BaPtAl2 (R3m)

The starting structure is a calculated one from the Alexandria database (agm003181400).

Structure relaxed by r2SCAN in our DFT code. Relaxed separately: PBEsol (our DFT code).

Computing times, on virtual CPUs of a shared AMD EPYC server
Method | k-points | One run
r2SCAN (our DFT code) | 11×11×11 | 88 s on 1 CPU
PBEsol (our DFT code) | 11×11×11 | 41 s on 1 CPU
MS2 (GPAW) | 11×11×11 | not given
HSE06 (our DFT code) | 9×9×9 | 53 s on 6 CPUs
HSEsol (our DFT code) | 9×9×9 | 48 s on 6 CPUs
RPA@r2SCAN (VASP) | n/a | not given
One run is the wall time to compute the 4-atom cell from scratch, at fixed geometry with those k-points, plus any analysis of its bands, orbitals and charges, which differs between methods. The RPA's time for a cell covers about twenty starts of its program, on the primitive cell and several k-meshes, which count as one run.

The plasma energy is the unscreened one, from the bands' slopes on the Fermi surface, which was sampled on a fine grid of its own, and not on the k-mesh. It is not the plasmon's energy, which is shifted by transitions between bands. Among metals that have been measured, Drude fits to optical data mostly come within 10% of such values for simple and noble metals. They are up to about 40% lower for transition metals and their compounds, and lower still for strongly correlated ones. The mean over directions is a root mean square. Spin-orbit coupling can matter with Pt: in tests on metals with 5d elements, it lowered the plasma energy by 5% typically and 17% at most. The resistivity is only the part that phonons cause in a perfect, ordered crystal, by the Boltzmann equation with harmonic phonons and no thermal expansion. In tests, half of 74 compounds measured 1.1 to 2 times r2SCAN's value, or 1.2 to 2.1 times PBEsol's, in part from their defects. A quarter measured more, carbides often several times as much, and a few about a third less than was computed. Spin-orbit coupling is left out, and can matter with Pt: in tests with Ta, W, Re, Ir and Pt, leaving it out put the resistivity 4 to 36% low. The mean over directions is the inverse of the mean conductivity, and is near a polycrystal's value.

Method | Formation energy (eV/atom) | Volume per atom (Å³) | Resistivity from phonons at 300 K (mean over directions), in μΩ cm | Drude plasma energy (mean over directions), in eV
r2SCAN | −0.790 | 25.50 | 65.1 | 3.80
PBEsol | −0.691 | 24.79 | 56.9 | 3.80

It has no band gap in r2SCAN. It has none in HSE06 or HSEsol either.

At 0 K, r2SCAN finds no imaginary vibration in a supercell of 256 atoms. The RPA's numerical error is about 5 meV per atom in a crystal with a clear gap and 15 in one without, or at times three times that, so it doesn't resolve smaller differences. In RPA@r2SCAN (VASP), at the r2SCAN geometry, this crystal's formation energy from the elements is −0.734 eV/atom.

The crystal is trigonal (R3m). Its primitive cell in POSCAR format:
BaPtAl2
1.0
4.3955 0 0
-2.1978 -3.8066 0
0 2.5377 -6.097
Al Ba Pt
2 1 1
Direct
0.524 0.0481 0.5721
0.8101 0.6203 0.4304
0.0002 0.0005 0.0007
0.1808 0.3615 0.5423